Orthorhombic Ba2CdBi2 from first principles

The starting structure is a calculated one, made by putting other elements into a structure from the Materials Project or the Crystallography Open Database and relaxing it with the learned potential PET-OMat.

Method
HSE06: hybrid DFT (our DFT code), gave the structure
r2SCAN: meta-GGA DFT (our DFT code), relaxed for itself
MACE-MPA-0: machine-learned potential, relaxed for itself

Computing times, on virtual CPUs of a shared AMD EPYC server
Method | k-points | One run
HSE06 (our DFT code) | 5×5×3 | 82 s on 6 CPUs
HSE06 (VASP) | 3×3×2 | not given
r2SCAN (our DFT code) | 5×5×3 | 2.4 min on 1 CPU
r2SCAN+rVV10 (our DFT code) | 5×5×3 | 62 s on 1 CPU
HSEsol (our DFT code) | 3×3×2 | 1.7 min on 2 CPUs
MACE-MPA-0 | n/a | under 1 s on 1 CPU
One run is the wall time to compute the 10-atom cell from scratch, at fixed geometry with those k-points, plus any analysis of its bands, orbitals and charges, which differs between methods. Semilocal runs correct the energies, forces and stresses of HSE06 (VASP) and HSEsol (our DFT code) for a coarse k-mesh, and a single run's time leaves them out.

Spin-orbit coupling is left out of the properties listed below, though the crystal holds Bi.

Structure
data_Ba2CdBi2
_symmetry_space_group_name_H-M 'Cmc21'
_symmetry_Int_Tables_number 36
_cell_length_a 5.019
_cell_length_b 18.702
_cell_length_c 8.572
_cell_angle_alpha 90
_cell_angle_beta 90
_cell_angle_gamma 90
loop_
_atom_site_label
_atom_site_fract_x
_atom_site_fract_y
_atom_site_fract_z
Cd1 0 0.4092 0.3452
Ba1 0 0.0298 0.4987
Ba2 0 0.2061 0.1636
Bi1 0 0.1696 0.7622
Bi2 0 0.5657 0.2068

Stability
At 0 K, PBEsol in our DFT code finds no imaginary vibration at the zone centre.

Properties
Property | HSE06 | r2SCAN | MACE-MPA-0
Band gap (eV) | 0.45 | 0.33 | n/a
Formation energy (eV/atom) | −0.926 | −0.958 | −0.754
Volume per atom (Å³) | 40.23 | 40.34 | 40.99
Bulk modulus (GPa) | n/a | n/a | 22
Harmonic-mean electron mass (m_e) | n/a | 0.074 | n/a
Harmonic-mean hole mass (m_e) | n/a | 0.16 | n/a

In HSE06 the gap is direct; the valence edge is mainly Bi p; the conduction edge is mainly Bi s, Cd s and Bi p. Local-orbital PBEsol in the program CP2K disagrees on the band gap, giving 0.00 eV. PBEsol in our DFT code disagrees on the band gap, giving 0.06 eV.